Relaxed structures: Ti3Pd5

In Ti3Pd5, one Pd atom in 20 (next to 2 Pd and 8 Ti) was replaced by Cd or Sn. All runs used one cell of 32 atoms, in which the atoms and the lattice relaxed.

Ti3Pd5 (P4/mmm), relaxed in r2SCAN+D3(BJ)-ATM:
{"group": "P4/mmm", "cell": {"a": 3.265, "c": 11.426}, "sites": [["Pd", "1b", 0, 0, 0.5], ["Pd", "2g", 0, 0, 0.2578], ["Pd", "2h", 0.5, 0.5, 0.1195], ["Ti", "1a", 0, 0, 0], ["Ti", "2h", 0.5, 0.5, 0.3635]]}

Cd substituting for Pd (next to 2 Pd and 8 Ti) in Ti3Pd5 (P4/mmm), 1 in 20, relaxed in r2SCAN:
{"group": "I4/mmm", "cell": {"a": 6.572, "c": 22.993}, "sites": [["Cd", "2a", 0, 0, 0], ["Pd", "2b", 0, 0, 0.5], ["Pd", "4c", 0, 0.5, 0], ["Pd", "4e", 0, 0, 0.1213], ["Pd", "4e", 0, 0, 0.3771], ["Pd", "8g", 0, 0.5, 0.1216], ["Pd", "16m", 0.2493, 0.2493, 0.1907], ["Ti", "4d", 0, 0.5, 0.25], ["Ti", "4e", 0, 0, 0.2501], ["Ti", "16m", 0.2458, 0.2458, 0.43]]}

Cd substituting for Pd (next to 2 Pd and 8 Ti) in Ti3Pd5 (P4/mmm), 1 in 20, relaxed in PBEsol:
{"group": "I4/mmm", "cell": {"a": 6.539, "c": 22.75}, "sites": [["Cd", "2a", 0, 0, 0], ["Pd", "2b", 0, 0, 0.5], ["Pd", "4c", 0, 0.5, 0], ["Pd", "4e", 0, 0, 0.1218], ["Pd", "4e", 0, 0, 0.3772], ["Pd", "8g", 0, 0.5, 0.1217], ["Pd", "16m", 0.2497, 0.2497, 0.1904], ["Ti", "4d", 0, 0.5, 0.25], ["Ti", "4e", 0, 0, 0.2498], ["Ti", "16m", 0.2459, 0.2459, 0.4301]]}

Cd substituting for Pd (next to 2 Pd and 8 Ti) in Ti3Pd5 (P4/mmm), 1 in 20, relaxed in r2SCAN+D3(BJ)-ATM:
{"group": "I4/mmm", "cell": {"a": 6.552, "c": 22.938}, "sites": [["Cd", "2a", 0, 0, 0], ["Pd", "2b", 0, 0, 0.5], ["Pd", "4c", 0, 0.5, 0], ["Pd", "4e", 0, 0, 0.1213], ["Pd", "4e", 0, 0, 0.377], ["Pd", "8g", 0, 0.5, 0.1216], ["Pd", "16m", 0.2492, 0.2492, 0.1907], ["Ti", "4d", 0, 0.5, 0.25], ["Ti", "4e", 0, 0, 0.2501], ["Ti", "16m", 0.2458, 0.2458, 0.4301]]}

Cd substituting for Pd (next to 2 Pd and 8 Ti) in Ti3Pd5 (P4/mmm), 1 in 20, relaxed in HSE06:
{"group": "I4/mmm", "cell": {"a": 6.555, "c": 23.0}, "sites": [["Cd", "2a", 0, 0, 0], ["Pd", "2b", 0, 0, 0.5], ["Pd", "4c", 0, 0.5, 0], ["Pd", "4e", 0, 0, 0.121], ["Pd", "4e", 0, 0, 0.3774], ["Pd", "8g", 0, 0.5, 0.1213], ["Pd", "16m", 0.2493, 0.2493, 0.1908], ["Ti", "4d", 0, 0.5, 0.25], ["Ti", "4e", 0, 0, 0.2502], ["Ti", "16m", 0.2456, 0.2456, 0.4296]]}

Cd substituting for Pd (next to 2 Pd and 8 Ti) in Ti3Pd5 (P4/mmm), 1 in 20, relaxed in HISS:
{"group": "I4/mmm", "cell": {"a": 6.526, "c": 23.058}, "sites": [["Cd", "2a", 0, 0, 0], ["Pd", "2b", 0, 0, 0.5], ["Pd", "4c", 0, 0.5, 0], ["Pd", "4e", 0, 0, 0.1205], ["Pd", "4e", 0, 0, 0.3775], ["Pd", "8g", 0, 0.5, 0.1211], ["Pd", "16m", 0.2491, 0.2491, 0.1909], ["Ti", "4d", 0, 0.5, 0.25], ["Ti", "4e", 0, 0, 0.2503], ["Ti", "16m", 0.2455, 0.2455, 0.4297]]}

Sn substituting for Pd (next to 2 Pd and 8 Ti) in Ti3Pd5 (P4/mmm), 1 in 20, relaxed in r2SCAN:
{"group": "I4/mmm", "cell": {"a": 6.585, "c": 22.956}, "sites": [["Pd", "2b", 0, 0, 0.5], ["Pd", "4c", 0, 0.5, 0], ["Pd", "4e", 0, 0, 0.122], ["Pd", "4e", 0, 0, 0.3768], ["Pd", "8g", 0, 0.5, 0.1219], ["Pd", "16m", 0.2492, 0.2492, 0.1906], ["Sn", "2a", 0, 0, 0], ["Ti", "4d", 0, 0.5, 0.25], ["Ti", "4e", 0, 0, 0.25], ["Ti", "16m", 0.2447, 0.2447, 0.43]]}

Sn substituting for Pd (next to 2 Pd and 8 Ti) in Ti3Pd5 (P4/mmm), 1 in 20, relaxed in PBEsol:
{"group": "I4/mmm", "cell": {"a": 6.549, "c": 22.734}, "sites": [["Pd", "2b", 0, 0, 0.5], ["Pd", "4c", 0, 0.5, 0], ["Pd", "4e", 0, 0, 0.1224], ["Pd", "4e", 0, 0, 0.3768], ["Pd", "8g", 0, 0.5, 0.1221], ["Pd", "16m", 0.2495, 0.2495, 0.1904], ["Sn", "2a", 0, 0, 0], ["Ti", "4d", 0, 0.5, 0.25], ["Ti", "4e", 0, 0, 0.2498], ["Ti", "16m", 0.2447, 0.2447, 0.4301]]}

Sn substituting for Pd (next to 2 Pd and 8 Ti) in Ti3Pd5 (P4/mmm), 1 in 20, relaxed in r2SCAN+D3(BJ)-ATM:
{"group": "I4/mmm", "cell": {"a": 6.565, "c": 22.9}, "sites": [["Pd", "2b", 0, 0, 0.5], ["Pd", "4c", 0, 0.5, 0], ["Pd", "4e", 0, 0, 0.122], ["Pd", "4e", 0, 0, 0.3767], ["Pd", "8g", 0, 0.5, 0.122], ["Pd", "16m", 0.2491, 0.2491, 0.1906], ["Sn", "2a", 0, 0, 0], ["Ti", "4d", 0, 0.5, 0.25], ["Ti", "4e", 0, 0, 0.25], ["Ti", "16m", 0.2447, 0.2447, 0.4301]]}

Sn substituting for Pd (next to 2 Pd and 8 Ti) in Ti3Pd5 (P4/mmm), 1 in 20, relaxed in HSE06:
{"group": "I4/mmm", "cell": {"a": 6.564, "c": 22.978}, "sites": [["Pd", "2b", 0, 0, 0.5], ["Pd", "4c", 0, 0.5, 0], ["Pd", "4e", 0, 0, 0.1216], ["Pd", "4e", 0, 0, 0.3773], ["Pd", "8g", 0, 0.5, 0.1215], ["Pd", "16m", 0.2493, 0.2493, 0.1907], ["Sn", "2a", 0, 0, 0], ["Ti", "4d", 0, 0.5, 0.25], ["Ti", "4e", 0, 0, 0.2501], ["Ti", "16m", 0.2448, 0.2448, 0.4297]]}

Sn substituting for Pd (next to 2 Pd and 8 Ti) in Ti3Pd5 (P4/mmm), 1 in 20, relaxed in HISS:
{"group": "I4/mmm", "cell": {"a": 6.535, "c": 23.036}, "sites": [["Pd", "2b", 0, 0, 0.5], ["Pd", "4c", 0, 0.5, 0], ["Pd", "4e", 0, 0, 0.1211], ["Pd", "4e", 0, 0, 0.3774], ["Pd", "8g", 0, 0.5, 0.1214], ["Pd", "16m", 0.2491, 0.2491, 0.1909], ["Sn", "2a", 0, 0, 0], ["Ti", "4d", 0, 0.5, 0.25], ["Ti", "4e", 0, 0, 0.2503], ["Ti", "16m", 0.2448, 0.2448, 0.4298]]}
